Relaxed structures: Ba10Sr5O14Br

A second Br atom was put on O sites at different distances from the first, in Br-doped Ba2SrO3. All runs used one cell of 30 atoms, in which the atoms and the lattice relaxed.

Ba10Sr5O14Br (C2), relaxed in r2SCAN:
{"group": "C2", "cell": {"a": 12.794, "b": 11.694, "c": 9.492, "beta": 119.1}, "sites": [["Ba", "2a", 0, 0.1339, 0], ["Ba", "2a", 0, 0.4646, 0], ["Ba", "4c", 0.1039, 0.9498, 0.3849], ["Ba", "4c", 0.1048, 0.6329, 0.4046], ["Ba", "4c", 0.1945, 0.4599, 0.7926], ["Ba", "4c", 0.2218, 0.1318, 0.8383], ["Br", "2b", 0, 0.1456, 0.5], ["O", "2b", 0, 0.4545, 0.5], ["O", "2b", 0, 0.8033, 0.5], ["O", "4c", 0.0908, 0.6481, 0.8874], ["O", "4c", 0.0956, 0.3028, 0.8963], ["O", "4c", 0.0997, 0.9527, 0.9021], ["O", "4c", 0.1997, 0.7952, 0.293], ["O", "4c", 0.2004, 0.1521, 0.297], ["O", "4c", 0.2034, 0.4577, 0.2968], ["Sr", "2a", 0, 0.8002, 0], ["Sr", "4c", 0.1067, 0.3131, 0.3792], ["Sr", "4c", 0.1929, 0.8027, 0.7928]]}

Ba10Sr5O14Br (C2), relaxed in PBEsol:
{"group": "C2", "cell": {"a": 12.671, "b": 11.576, "c": 9.403, "beta": 119.11}, "sites": [["Ba", "2a", 0, 0.1336, 0], ["Ba", "2a", 0, 0.4647, 0], ["Ba", "4c", 0.104, 0.9501, 0.385], ["Ba", "4c", 0.1049, 0.6326, 0.4046], ["Ba", "4c", 0.1945, 0.4597, 0.7925], ["Ba", "4c", 0.2214, 0.1315, 0.8381], ["Br", "2b", 0, 0.1452, 0.5], ["O", "2b", 0, 0.455, 0.5], ["O", "2b", 0, 0.8038, 0.5], ["O", "4c", 0.0907, 0.6479, 0.8871], ["O", "4c", 0.0954, 0.303, 0.8958], ["O", "4c", 0.0994, 0.9533, 0.9017], ["O", "4c", 0.2, 0.7949, 0.2929], ["O", "4c", 0.2003, 0.152, 0.2968], ["O", "4c", 0.2035, 0.4584, 0.2968], ["Sr", "2a", 0, 0.8, 0], ["Sr", "4c", 0.1066, 0.3128, 0.3793], ["Sr", "4c", 0.1927, 0.8026, 0.7926]]}

Ba10Sr5O13Br2 (C2/m), close pair, relaxed in r2SCAN:
{"group": "C2/m", "cell": {"a": 12.91, "b": 11.747, "c": 9.748, "beta": 118.86}, "sites": [["Ba", "4g", 0, 0.1684, 0], ["Ba", "8j", 0.1101, 0.3457, 0.3887], ["Ba", "8j", 0.2192, 0.163, 0.8347], ["Br", "4h", 0, 0.1498, 0.5], ["O", "2d", 0, 0.5, 0.5], ["O", "4i", 0.0931, 0, 0.8974], ["O", "4i", 0.1895, 0.5, 0.2718], ["O", "8j", 0.0927, 0.348, 0.8909], ["O", "8j", 0.2026, 0.155, 0.2926], ["Sr", "2b", 0, 0.5, 0], ["Sr", "4i", 0.1047, 0, 0.3465], ["Sr", "4i", 0.1824, 0.5, 0.7824]]}

Ba10Sr5O13Br2 (C2/m), close pair, relaxed in PBEsol:
{"group": "C2/m", "cell": {"a": 12.784, "b": 11.614, "c": 9.648, "beta": 118.9}, "sites": [["Ba", "4g", 0, 0.1684, 0], ["Ba", "8j", 0.1102, 0.3452, 0.3888], ["Ba", "8j", 0.2187, 0.1631, 0.8343], ["Br", "4h", 0, 0.1499, 0.5], ["O", "2d", 0, 0.5, 0.5], ["O", "4i", 0.0927, 0, 0.8966], ["O", "4i", 0.1902, 0.5, 0.2724], ["O", "8j", 0.0924, 0.3475, 0.8905], ["O", "8j", 0.2028, 0.1559, 0.2927], ["Sr", "2b", 0, 0.5, 0], ["Sr", "4i", 0.1052, 0, 0.348], ["Sr", "4i", 0.182, 0.5, 0.7819]]}

Ba10Sr5O13Br2 (P1), far pair, relaxed in r2SCAN:
30
Lattice="5.8177 2.7814 -5.9444 5.8187 2.7779 5.9438 7.7887 -5.6253 0.0024" pbc="T T T"
O 11.662 -2.837 -4.33
Br 7.725 2.993 -4.095
Ba 11.669 -0.109 -3.97
Ba 7.772 -0.027 -3.911
O 9.692 -0.051 -1.84
O 5.849 0.002 -1.839
O 13.574 -0.016 -1.791
Ba 9.808 2.689 -1.788
Ba 9.833 -2.932 -1.696
Ba 13.497 -2.745 -1.69
Sr 4.063 -0.125 -0.159
Sr 15.716 -0.131 -0.212
Sr 11.475 0.085 -0.16
O 7.77 -2.812 -0.057
Sr 7.771 -0.023 -0.059
O 7.771 2.752 -0.055
O 3.865 -2.736 0.019
O 11.675 2.68 0.016
O 11.664 -2.858 0.13
O 5.844 -0.188 1.719
O 9.7 0.133 1.717
Br 13.626 -0.271 1.848
Ba 9.751 -2.372 2.023
Ba 5.795 2.314 2.026
Ba 9.691 2.84 1.971
O 11.663 -2.839 4.032
Ba 7.771 -0.026 4.083
O 7.787 2.744 4.15
Ba 11.548 0.043 4.159
Sr 13.429 -2.76 5.732

Ba10Sr5O13Br2 (P1), far pair, relaxed in PBEsol:
30
Lattice="5.7605 2.7507 -5.8804 5.7613 2.7495 5.8807 7.711 -5.5633 0.0012" pbc="T T T"
O 11.548 -2.806 -4.283
Br 7.649 2.964 -4.045
Ba 11.553 -0.111 -3.924
Ba 7.693 -0.025 -3.871
O 5.79 -0.001 -1.828
O 9.597 -0.048 -1.828
O 13.436 -0.018 -1.78
Ba 9.71 2.66 -1.771
Ba 9.736 -2.898 -1.678
Ba 13.362 -2.715 -1.674
Sr 4.02 -0.127 -0.152
Sr 15.559 -0.125 -0.208
Sr 11.365 0.082 -0.153
O 7.695 -2.778 -0.06
Sr 7.693 -0.027 -0.06
O 7.692 2.729 -0.059
O 3.822 -2.711 0.018
O 11.563 2.658 0.017
O 11.548 -2.816 0.139
O 5.784 -0.191 1.702
O 9.604 0.139 1.702
Br 13.495 -0.266 1.836
Ba 9.653 -2.346 2.006
Ba 5.737 2.293 2.007
Ba 9.595 2.812 1.955
O 11.549 -2.807 3.978
Ba 7.694 -0.026 4.037
Ba 11.436 0.042 4.111
O 7.71 2.719 4.099
Sr 13.299 -2.737 5.671
